Relaxed structures from a DFT study of Ge (Fd-3m) with Te on 0.463% of the Ge sites (2.0×10²⁰ cm⁻³); periodic array of neutral dopants, at the undoped r2SCAN lattice

They can include metastable forms, forms that only their symmetry keeps from distorting, and reference structures, such as a clean host or a free molecule. Many lattices were held, and may come from another functional.

A doped cell (215 Ge and 1 Te atoms, net moment 0.3 μB), relaxed in r2SCAN on the undoped crystal's lattice:
216
Lattice="17.0294 0 0 0 17.0294 0 0 0 17.0294" pbc="T T T"
Ge 6.386 0.71 0.713
Ge 3.556 3.554 0.716
Ge 9.218 3.55 0.712
Ge 0.716 6.394 0.716
Ge 6.387 6.389 0.711
Ge 12.06 6.392 0.712
Ge 3.551 9.225 0.711
Ge 9.222 9.224 0.711
Ge 14.901 9.224 0.713
Ge 0.712 12.056 0.712
Ge 6.386 12.06 0.711
Ge 12.056 12.054 0.716
Ge 3.554 14.898 0.712
Ge 9.216 14.895 0.716
Ge 0.754 0.731 0.754
Ge 12.018 0.688 0.754
Ge 14.923 3.592 0.754
Ge 14.879 14.856 0.754
Ge 4.971 2.13 2.133
Ge 16.319 2.128 2.15
Ge 2.13 4.969 2.13
Ge 7.802 4.971 2.132
Ge 4.967 7.805 2.13
Ge 10.64 7.808 2.132
Ge 16.321 7.809 2.133
Ge 2.132 10.64 2.132
Ge 7.805 10.643 2.13
Ge 13.481 10.64 2.133
Ge 4.97 13.478 2.132
Ge 10.642 13.48 2.13
Ge 7.801 16.319 2.133
Ge 13.482 16.32 2.15
Ge 10.62 2.137 2.153
Ge 13.473 4.991 2.153
Ge 16.328 13.458 2.153
Ge 2.153 16.312 2.153
Ge 3.55 6.388 3.55
Ge 9.224 6.387 3.548
Ge 6.386 9.224 3.548
Ge 3.548 12.062 3.548
Ge 9.222 12.061 3.55
Ge 3.562 0.713 3.562
Ge 9.21 0.706 3.562
Ge 14.901 0.71 3.565
Ge 6.387 3.549 3.551
Ge 0.716 3.554 3.556
Ge 12.06 3.55 3.554
Ge 14.904 6.401 3.562
Ge 0.711 9.225 3.551
Ge 12.061 9.224 3.551
Ge 14.897 12.048 3.562
Ge 0.712 14.898 3.554
Ge 6.386 14.899 3.551
Ge 12.056 14.895 3.556
Ge 2.133 2.13 4.971
Ge 7.799 2.13 4.973
Ge 13.478 2.133 4.973
Ge 4.967 4.968 4.967
Ge 10.64 4.971 4.97
Ge 16.321 4.971 4.971
Ge 2.13 7.805 4.967
Ge 7.805 7.805 4.967
Ge 13.48 7.811 4.973
Ge 4.967 10.643 4.967
Ge 10.642 10.643 4.967
Ge 16.322 10.637 4.973
Ge 2.132 13.478 4.97
Ge 7.805 13.48 4.967
Ge 13.481 13.478 4.971
Ge 4.973 16.318 4.973
Ge 10.639 16.319 4.971
Ge 16.324 16.316 4.973
Ge 0.713 0.71 6.386
Ge 6.386 0.71 6.386
Ge 12.059 0.71 6.386
Ge 3.551 3.549 6.387
Ge 9.222 3.549 6.386
Ge 14.901 3.552 6.386
Ge 0.711 6.389 6.387
Ge 6.386 6.387 6.386
Ge 12.061 6.389 6.386
Ge 3.548 9.224 6.386
Ge 9.224 9.224 6.386
Ge 14.901 9.224 6.386
Ge 0.711 12.06 6.386
Ge 6.386 12.062 6.386
Ge 12.061 12.06 6.387
Ge 3.551 14.899 6.386
Ge 9.222 14.899 6.387
Ge 14.901 14.897 6.386
Ge 4.973 2.13 7.799
Ge 10.639 2.13 7.801
Ge 16.324 2.133 7.799
Ge 2.132 4.971 7.802
Ge 7.805 4.968 7.805
Ge 13.481 4.971 7.801
Ge 4.967 7.805 7.805
Ge 10.642 7.805 7.805
Ge 16.322 7.811 7.799
Ge 2.13 10.643 7.805
Ge 7.805 10.643 7.805
Ge 13.48 10.637 7.799
Ge 4.967 13.48 7.805
Ge 10.64 13.478 7.802
Ge 16.321 13.478 7.801
Ge 2.133 16.319 7.801
Ge 7.799 16.318 7.799
Ge 13.478 16.316 7.799
Ge 3.562 0.706 9.21
Ge 9.21 0.713 9.21
Ge 14.901 0.71 9.207
Ge 6.386 3.549 9.222
Ge 0.712 3.55 9.218
Ge 12.056 3.554 9.216
Ge 3.548 6.387 9.224
Ge 9.222 6.388 9.222
Ge 14.897 6.401 9.21
Ge 0.711 9.224 9.222
Ge 6.386 9.224 9.224
Ge 12.061 9.225 9.222
Ge 14.904 12.048 9.21
Ge 3.55 12.061 9.222
Ge 9.224 12.062 9.224
Ge 0.716 14.895 9.216
Ge 6.387 14.899 9.222
Ge 12.06 14.898 9.218
Ge 2.153 2.137 10.62
Ge 7.801 2.13 10.639
Ge 13.482 2.128 10.622
Ge 4.97 4.971 10.64
Ge 10.642 4.969 10.642
Ge 16.328 4.991 10.62
Ge 2.132 7.808 10.64
Ge 7.805 7.805 10.642
Ge 13.481 7.809 10.639
Ge 4.967 10.643 10.642
Ge 10.64 10.64 10.64
Ge 16.321 10.64 10.639
Ge 2.13 13.48 10.642
Ge 7.802 13.478 10.64
Ge 13.473 13.458 10.62
Ge 4.971 16.319 10.639
Ge 10.62 16.312 10.62
Ge 16.319 16.32 10.622
Ge 0.754 0.688 12.018
Ge 12.018 0.731 12.018
Ge 14.879 3.592 12.018
Ge 14.923 14.856 12.018
Ge 6.386 0.71 12.059
Ge 3.554 3.55 12.06
Ge 9.216 3.554 12.056
Ge 0.712 6.392 12.06
Ge 6.386 6.389 12.061
Ge 12.056 6.394 12.056
Ge 3.551 9.224 12.061
Ge 9.222 9.225 12.061
Ge 14.901 9.224 12.059
Ge 0.716 12.054 12.056
Ge 6.387 12.06 12.061
Ge 12.06 12.056 12.06
Ge 3.556 14.895 12.056
Ge 9.218 14.898 12.06
Ge 16.484 2.293 13.317
Ge 13.317 16.155 13.317
Ge 4.973 2.133 13.478
Ge 10.622 2.128 13.482
Ge 2.153 4.991 13.473
Ge 7.801 4.971 13.481
Ge 13.482 4.988 13.482
Ge 4.973 7.811 13.48
Ge 10.639 7.809 13.481
Ge 16.324 7.812 13.478
Ge 2.133 10.64 13.481
Ge 7.799 10.637 13.48
Ge 13.478 10.637 13.478
Ge 4.971 13.478 13.481
Ge 10.62 13.458 13.473
Ge 16.319 13.461 13.482
Ge 2.15 16.32 13.482
Ge 7.799 16.316 13.478
Ge 3.565 0.71 14.901
Ge 9.207 0.71 14.901
Te 14.901 0.71 14.901
Ge 0.754 3.592 14.923
Ge 6.386 3.552 14.901
Ge 12.018 3.592 14.879
Ge 3.562 6.401 14.904
Ge 9.21 6.401 14.897
Ge 14.901 6.403 14.901
Ge 0.713 9.224 14.901
Ge 6.386 9.224 14.901
Ge 12.059 9.224 14.901
Ge 3.562 12.048 14.897
Ge 9.21 12.048 14.904
Ge 14.901 12.046 14.901
Ge 0.754 14.856 14.879
Ge 6.386 14.897 14.901
Ge 12.018 14.856 14.923
Ge 2.15 2.128 16.319
Ge 7.799 2.133 16.324
Ge 4.971 4.971 16.321
Ge 10.62 4.991 16.328
Ge 16.319 4.988 16.319
Ge 2.133 7.809 16.321
Ge 7.799 7.811 16.322
Ge 13.478 7.812 16.324
Ge 4.973 10.637 16.322
Ge 10.639 10.64 16.321
Ge 16.324 10.637 16.324
Ge 2.153 13.458 16.328
Ge 7.801 13.478 16.321
Ge 13.482 13.461 16.319
Ge 4.973 16.316 16.324
Ge 10.622 16.32 16.319
Ge 13.317 2.293 16.484
Ge 16.484 16.155 16.484
